Computed properties of Lu5YO9 (P3m1)

Lu5YO9 was modelled from La5YO9 (P3m1; itself made from La2O3 by substitution) by replacing La by Lu.

Our DFT code relaxed the cell in r2SCAN, with our DFT code's soft PAW datasets, plane waves to 500 eV, Gaussian smearing of 0.02 eV. That geometry also served for the hybrid HSE06 (VASP).

Computing times, on virtual CPUs of a shared AMD EPYC server
Method | k-points | One run
r2SCAN (our DFT code) | 8×8×2 | 53 s on 1 CPU
r2SCAN+rVV10 (our DFT code) | 8×8×2 | 46 s on 1 CPU
TASK (VASP) | 8×8×2 | not given
DD-r2SCANH (our DFT code) | 5×5×1 | 78 s on 2 CPUs
HSE06 (VASP) | 5×5×1 | not given
HSE06+BSE (VASP) | 7×7×1 | not given
One run is the wall time to compute the 15-atom cell from scratch, at fixed geometry with those k-points, plus any analysis of its bands, orbitals and charges, which differs between methods. One run of DD-r2SCANH (our DFT code) leaves out the run for its permittivity. The time of a method with +BSE in its name includes its semilocal bands and screening, but not the run whose gap it borrows.

For the thermal conductivity, force constants were fitted to randomly displaced supercells, with k-meshes of their own, for the phonons' Boltzmann equation with three-phonon, four-phonon and isotope scattering. The crystal is perfect, ordered and at its 0 K volume, and conduction and scattering by electrons are left out. With r2SCAN or PBEsol, half of about 90 measured crystals came within a fifth and nine in ten within a factor of 2, not counting the softest and most anharmonic, for which no value is given. Heat that tunnels between modes is added, by Wigner's formula. Where vibrations are sensitive to thermal motion, as here, PBEsol has typically come out a sixth too low. A random alloy can conduct several times less than an ordered one, and tens of times less if its masses differ widely.

Method | Band gap (eV) | Formation energy (eV/atom) | Volume per atom (Å³) | Mean lattice thermal conductivity at 300 K (W/(m K))
r2SCAN | 4.61 | −3.794 | 12.82 | 3.25
HSE06 | 5.61 | n/a | n/a | n/a

In r2SCAN the gap is direct; the valence edge is mainly O p; the conduction edge is mainly Lu s and O s. Excitons were added by the Bethe-Salpeter equation (HSE06+BSE, in VASP), on PBEsol bands moved rigidly to the gap of HSE06. The equation's k-mesh and limited bands can put its refractive index 5% off, or 10% near the absorption edge. HSE06's gap is often 1 to 3 eV too narrow in a wide-gap crystal, and about 1 eV in a thin film, which puts the excitons too low by as much, and an index up to 15% too high. In HSE06+BSE, the mean refractive index at 589 nm is 2.14.

At 0 K, r2SCAN finds no imaginary vibration at the zone centre.

The crystal is trigonal, P3m1 (No. 156), with a = 3.581 Å, c = 17.311 Å. Its sites are O 1b (1/3, 2/3, 0.1149), 1a (0, 0, 0.2131), 1c (2/3, 1/3, 0.9977), 1b (1/3, 2/3, 0.4529), 1a (0, 0, 0.5501), 1c (2/3, 1/3, 0.3354), 1b (1/3, 2/3, 0.7839), 1a (0, 0, 0.8810), 1c (2/3, 1/3, 0.6667); Y 1b (1/3, 2/3, 0.2513); Lu 1a (0, 0, 0.0815), 1b (1/3, 2/3, 0.5852), 1a (0, 0, 0.4196), 1b (1/3, 2/3, 0.9162), 1a (0, 0, 0.7505).